Relaxed structures: Ti2O

Films of Ti2O with (10-10) faces were cut to different thicknesses. Each has the bulk's composition, and bare surfaces. The in-plane lattice was held at the bulk's, and all atoms relaxed.

The (10-10) surface of Ti2O (P-3m1), 15.5 Å film, relaxed in PBE:
18
Lattice="2.9794 0 0 0 4.8038 0 0 0 27.6203" pbc="T T F"
Ti 0 3.533 6.72
O 1.49 4.739 7.287
Ti 0 1.182 8.099
Ti 1.49 3.508 9.114
O 0 4.799 9.945
Ti 1.49 1.266 10.763
Ti 0 3.517 11.671
O 1.49 4.803 12.524
Ti 0 1.28 13.363
Ti 1.49 3.524 14.257
O 0 0.001 15.097
Ti 1.49 1.287 15.949
Ti 0 3.537 16.858
O 1.49 0.005 17.675
Ti 0 1.295 18.507
Ti 1.49 3.622 19.522
O 0 0.064 20.333
Ti 1.49 1.271 20.9
